Relaxed structures: TaAl

One point defect at a time was put into TaAl: Ta-on-Al antisite; Ta vacancy; Ta interstitial. The perfect cell has 36 atoms. Its lattice was held, and the atoms relaxed.

TaAl (P63/mmc), relaxed in r2SCAN:
{"group": "P6_3/mmc", "cell": {"a": 2.923, "c": 9.216}, "sites": [["Al", "2d", "1/3", "2/3", 0.75], ["Ta", "2a", 0, 0, 0]]}

TaAl (P63/mmc), relaxed in PBEsol:
{"group": "P6_3/mmc", "cell": {"a": 2.912, "c": 9.176}, "sites": [["Al", "2c", "1/3", "2/3", 0.25], ["Ta", "2a", 0, 0, 0]]}

TaAl (P63/mmc), relaxed in r2SCAN+SOC:
{"group": "P6_3/mmc", "cell": {"a": 2.922, "c": 9.212}, "sites": [["Al", "2d", "1/3", "2/3", 0.75], ["Ta", "2a", 0, 0, 0]]}

A neutral Ta-on-Al antisite in TaAl (P63/mmc), 36-atom cell, relaxed in r2SCAN:
{"group": "P-6m2", "cell": {"a": 8.769, "c": 9.216}, "sites": [["Al", "1c", "1/3", "2/3", 0], ["Al", "1e", "2/3", "1/3", 0], ["Al", "3k", 0.1117, 0.2233, 0.5], ["Al", "3k", 0.1118, 0.5559, 0.5], ["Al", "3k", 0.4448, 0.2224, 0.5], ["Al", "6l", 0.336, 0.0025, 0], ["Ta", "1a", 0, 0, 0], ["Ta", "6n", 0.2213, 0.4427, 0.2496], ["Ta", "6n", 0.2248, 0.1124, 0.2524], ["Ta", "6n", 0.5563, 0.1126, 0.2506]]}

A neutral Ta-on-Al antisite in TaAl (P63/mmc), 36-atom cell, relaxed in PBEsol:
{"group": "P-6m2", "cell": {"a": 8.736, "c": 9.176}, "sites": [["Al", "1c", "1/3", "2/3", 0], ["Al", "1e", "2/3", "1/3", 0], ["Al", "3k", 0.1115, 0.223, 0.5], ["Al", "3k", 0.1116, 0.5558, 0.5], ["Al", "3k", 0.4448, 0.2224, 0.5], ["Al", "6l", 0.3351, 0.0018, 0], ["Ta", "1a", 0, 0, 0], ["Ta", "6n", 0.2214, 0.4429, 0.2497], ["Ta", "6n", 0.2246, 0.1123, 0.2522], ["Ta", "6n", 0.5562, 0.1123, 0.2502]]}

A neutral Ta vacancy in TaAl (P63/mmc), 36-atom cell, relaxed in r2SCAN:
{"group": "P-3m1", "cell": {"a": 8.769, "c": 9.216}, "sites": [["Al", "6i", 0.1106, 0.2211, 0.246], ["Al", "6i", 0.112, 0.556, 0.2511], ["Al", "6i", 0.221, 0.4421, 0.7501], ["Ta", "1b", 0, 0, 0.5], ["Ta", "2d", "1/3", "2/3", 0.5013], ["Ta", "2d", "1/3", "2/3", 0.9992], ["Ta", "6g", 0, 0.333, 0], ["Ta", "6h", 0, 0.3323, 0.5]]}

A neutral Ta vacancy in TaAl (P63/mmc), 36-atom cell, relaxed in PBEsol:
{"group": "P-3m1", "cell": {"a": 8.736, "c": 9.176}, "sites": [["Al", "6i", 0.1103, 0.2207, 0.2456], ["Al", "6i", 0.1122, 0.5561, 0.2516], ["Al", "6i", 0.2212, 0.4424, 0.75], ["Ta", "1b", 0, 0, 0.5], ["Ta", "2d", "1/3", "2/3", 0.5014], ["Ta", "2d", "1/3", "2/3", 0.9995], ["Ta", "6g", 0, 0.3346, 0], ["Ta", "6h", 0, 0.3322, 0.5]]}

A neutral Ta interstitial in TaAl (P63/mmc), 36-atom cell, relaxed in r2SCAN:
37
Lattice="8.7691 0 0 -4.3845 7.5942 0 0 0 9.2159" pbc="T T T"
Ta -1.449 7.48 0.032
Ta 1.527 2.516 0.124
Ta 2.924 5.165 0.059
Al 1.443 0.541 2.304
Al 3.708 1.306 2.304
Ta -0.224 2.446 2.304
Al 5.934 2.383 2.304
Al 3.78 3.75 2.304
Al 1.417 4.428 2.304
Al -1.561 4.822 2.304
Al 4.786 5.952 2.304
Al 0.282 6.636 2.304
Al 2.826 7.545 2.304
Ta 1.527 2.516 4.484
Ta 2.924 5.165 4.549
Ta -0.002 0.044 4.639
Ta 5.775 0.049 4.614
Ta -0.008 5 4.639
Ta 5.777 5.017 4.637
Ta -1.449 7.48 4.576
Ta 4.36 2.53 4.715
Ta 7.244 2.541 4.683
Al 4.334 0.774 6.912
Al 7.257 0.816 6.912
Al 1.527 0.872 6.912
Al 0.054 3.274 6.912
Al 5.84 3.395 6.912
Al 2.835 3.471 6.912
Al -1.498 5.854 6.912
Al 1.453 5.926 6.912
Al 4.353 5.914 6.912
Ta 4.36 2.53 9.109
Ta 7.244 2.541 9.14
Ta -0.002 0.044 9.185
Ta 5.775 0.049 9.209
Ta -0.008 5 9.185
Ta 5.777 5.017 9.187

A neutral Ta interstitial in TaAl (P63/mmc), 36-atom cell, relaxed in PBEsol:
37
Lattice="8.7362 0 0 -4.3681 7.5658 0 0 0 9.1757" pbc="T T T"
Ta -1.442 7.449 0.027
Ta 1.523 2.505 0.118
Ta 2.912 5.152 0.056
Al 1.441 0.536 2.294
Al 3.687 1.306 2.294
Ta -0.224 2.43 2.294
Al 5.915 2.351 2.294
Al 3.773 3.74 2.294
Al 1.415 4.409 2.294
Al -1.561 4.788 2.294
Al 4.775 5.929 2.294
Al 0.266 6.609 2.294
Al 2.81 7.499 2.294
Ta 1.523 2.505 4.47
Ta 2.912 5.152 4.532
Ta -0.003 0.05 4.617
Ta 5.751 0.051 4.596
Ta -0.005 4.978 4.617
Ta 5.754 5.003 4.623
Ta -1.442 7.449 4.56
Ta 4.343 2.524 4.693
Ta 7.22 2.535 4.664
Al 4.312 0.78 6.882
Al 7.233 0.817 6.882
Al 1.518 0.865 6.882
Al 0.058 3.268 6.882
Al 5.814 3.382 6.882
Al 2.833 3.463 6.882
Al -1.487 5.827 6.882
Al 1.443 5.906 6.882
Al 4.337 5.903 6.882
Ta -0.003 0.05 9.147
Ta 4.343 2.524 9.071
Ta 7.22 2.535 9.1
Ta -0.005 4.978 9.147
Ta 5.754 5.003 9.141
Ta 5.751 0.051 9.167

A neutral Ta interstitial in TaAl (P63/mmc), 36-atom cell, relaxed in r2SCAN+SOC:
37
Lattice="8.7651 0 0 -4.3826 7.5908 0 0 0 9.2124" pbc="T T T"
Ta -1.451 7.478 0.033
Ta 1.524 2.515 0.121
Ta 2.922 5.161 0.059
Al 1.443 0.548 2.303
Al 3.709 1.305 2.303
Ta -0.227 2.447 2.303
Al 5.933 2.381 2.303
Al 3.782 3.75 2.303
Al 1.419 4.422 2.303
Al -1.561 4.821 2.303
Al 4.789 5.952 2.303
Al 0.285 6.632 2.303
Al 2.824 7.539 2.303
Ta 1.524 2.515 4.485
Ta 2.922 5.161 4.547
Ta -0.002 0.045 4.635
Ta 5.774 0.048 4.613
Ta -0.008 4.996 4.635
Ta 5.775 5.015 4.636
Ta -1.451 7.478 4.573
Ta 4.357 2.528 4.712
Ta 7.239 2.539 4.685
Al 4.331 0.775 6.909
Al 7.255 0.814 6.909
Al 1.524 0.871 6.909
Al 0.053 3.275 6.909
Al 5.834 3.393 6.909
Al 2.836 3.468 6.909
Al -1.495 5.851 6.909
Al 1.451 5.921 6.909
Al 4.351 5.913 6.909
Ta 4.357 2.528 9.106
Ta 7.239 2.539 9.134
Ta -0.002 0.045 9.183
Ta 5.774 0.048 9.205
Ta -0.008 4.996 9.183
Ta 5.775 5.015 9.182
